HfZrTiWSi8 (P2)

HfZrTiWSi8 was derived from Hf2TiWSi8 (C222; itself made from TiSi2 by substitution) by replacing 50% of the Hf by Zr in an ordered pattern.

How was it computed?
The geometry is from PBE (VASP, 450 eV cutoff) under symmetry constraints. Values from the machine-learned potential PET-MAD-S 1.6 follow a separate relaxation.

Computing times, on virtual CPUs of a shared server
Method | k-points | One run
PBE (VASP) | 5×5×6 | 2.7 min on 2 CPUs
SCAN (VASP) | 5×5×6 | 8 min on 2 CPUs
PET-MAD-S 1.6 | n/a | under 1 s on 1 CPU
One run is the wall time to compute the 12-atom cell from scratch, at fixed geometry with those k-points, plus any analysis of its bands, orbitals and charges, which differs between methods.

The density of states is a broadened average over interpolated bands, and can be 20% or more from the value at the Fermi level itself. The k-mesh alone can make changes of about 3% in the density of states, so its trend here is hardly resolved.

Where are the atoms?
The crystal is monoclinic, P2 (No. 3), with a = 6.076 Å, b = 4.906 Å, c = 6.082 Å, β = 91.9°. Its sites are Si 2e (0.157, 0.253, 0.653), 2e (0.153, 0.000, 0.154), 2e (0.655, 0.747, 0.158), 2e (0.342, 0.501, 0.343); Ti 1a (0, 0.500, 0); Zr 1c (1/2, 0.248, 0); Hf 1b (0, 0.752, 1/2); W 1d (1/2, 0.000, 1/2).

What does the calculation predict?
Method | Formation energy (eV/atom) | Volume per atom (Å³) | Bulk modulus (GPa) | Density of states within 0.4 eV of E_F (states/eV per atom)
PBE | −0.453 | 15.10 | n/a | 0.31
PET-MAD-S 1.6 | −0.406 | 14.88 | 141 | n/a

It has no band gap in PBE.

What is known of its stability?
At 0 K, PET-MAD-S 1.6 finds no imaginary vibration in a supercell of 24 atoms.